Monoclinic K2PbSnO3 from first principles

The starting structure is that of K2Sn2O3 (I2_13), with half of the Sn replaced by Pb in one ordered arrangement.

How was it computed?
Structure relaxed by PBEsol in the program VASP. Also run on that structure: the hybrid HSE06@PBE (GPAW). Relaxed separately: the machine-learned potential SevenNet-l3i5.

Computing times, on virtual CPUs of a shared server
Method | k-points | One run
PBEsol (VASP) | 4×4×4 | not given
LAK (VASP) | 4×4×4 | not given
HSE06@PBE (GPAW) | 3×3×3 | 8 min on 8 CPUs
SevenNet-l3i5 | n/a | under 1 s on 1 CPU
One run is the wall time to compute the 14-atom cell from scratch, at fixed geometry with those k-points, plus any analysis of its bands, orbitals and charges, which differs between methods.

The HSE06@PBE k-mesh misses a band edge, which was reached by a step of 0.56 eV along the PBEsol bands. Spin-orbit coupling is left out of the properties listed below, though the crystal holds Pb. A review of the runs doubts the band gap from HSE06@PBE (GPAW), as the step to a band edge, which was taken from another method's bands, may not hold here.

What does the calculation predict?
Property | Method and value
Band gap (eV) | PBEsol gives 1.18, HSE06@PBE gives 1.91
Formation energy (eV/atom) | PBEsol gives −1.413, SevenNet-l3i5 gives −1.374
Volume per atom (Å³) | PBEsol gives 20.89, SevenNet-l3i5 gives 22.49
Bulk modulus (GPa) | SevenNet-l3i5 gives 19
Harmonic-mean electron mass (m_e) | PBEsol gives 0.533

In PBEsol the gap is direct; the valence edge is mainly O p and Sn p.

What is known of its stability?
At 0 K, SevenNet-l3i5 finds no imaginary vibration at the zone centre.

Where are the atoms?
data_K2PbSnO3
_symmetry_space_group_name_H-M 'C2'
_symmetry_Int_Tables_number 5
_cell_length_a 11.742
_cell_length_b 8.354
_cell_length_c 8.353
_cell_angle_alpha 90
_cell_angle_beta 134.45
_cell_angle_gamma 90
loop_
_atom_site_label
_atom_site_fract_x
_atom_site_fract_y
_atom_site_fract_z
O1 0.2815 0.7511 0.0377
O2 0 0.7795 0.5
O3 0.2535 0.493 0.7205
O4 0 0.717 0
K1 0.4831 0.0191 0.2575
K2 0.481 0.4847 0.22
Sn1 0.2455 0.7488 0.2462
Pb1 0.2413 0.2551 0.2473